Relaxed structures: LaRu3As2

Biaxial strain was applied to LaRu3As2 in the (0001) plane. Positive strain is tensile. Indices refer to the conventional cell of the ordered crystal (P6/mmm). The atoms and the rest of the lattice relaxed, so that the only stress is the imposed one.

LaRu3As2 (P6/mmm), -1.6% biaxial strain in the (0001) plane, relaxed in PBEsol (VASP):
{"group": "P6/mmm", "cell": {"a": 5.564, "c": 3.752}, "sites": [["As", "2c", "1/3", "2/3", 0], ["La", "1a", 0, 0, 0], ["Ru", "3g", 0, 0.5, 0.5]]}

LaRu3As2 (P6/mmm), -0.8% biaxial strain in the (0001) plane, relaxed in PBEsol (VASP):
{"group": "P6/mmm", "cell": {"a": 5.609, "c": 3.73}, "sites": [["As", "2c", "1/3", "2/3", 0], ["La", "1a", 0, 0, 0], ["Ru", "3g", 0, 0.5, 0.5]]}

LaRu3As2 (P6/mmm), +0.8% biaxial strain in the (0001) plane, relaxed in PBEsol (VASP):
{"group": "P6/mmm", "cell": {"a": 5.7, "c": 3.68}, "sites": [["As", "2c", "1/3", "2/3", 0], ["La", "1a", 0, 0, 0], ["Ru", "3g", 0, 0.5, 0.5]]}

LaRu3As2 (P6/mmm), +1.6% biaxial strain in the (0001) plane, relaxed in PBEsol (VASP):
{"group": "P6/mmm", "cell": {"a": 5.745, "c": 3.655}, "sites": [["As", "2c", "1/3", "2/3", 0], ["La", "1a", 0, 0, 0], ["Ru", "3g", 0, 0.5, 0.5]]}

LaRu3As2 (P6/mmm), +1.6% biaxial strain in the (0001) plane, other dimensions held, relaxed in PBEsol (VASP):
{"group": "P6/mmm", "cell": {"a": 5.745, "c": 3.705}, "sites": [["As", "2c", "1/3", "2/3", 0], ["La", "1a", 0, 0, 0], ["Ru", "3g", 0, 0.5, 0.5]]}
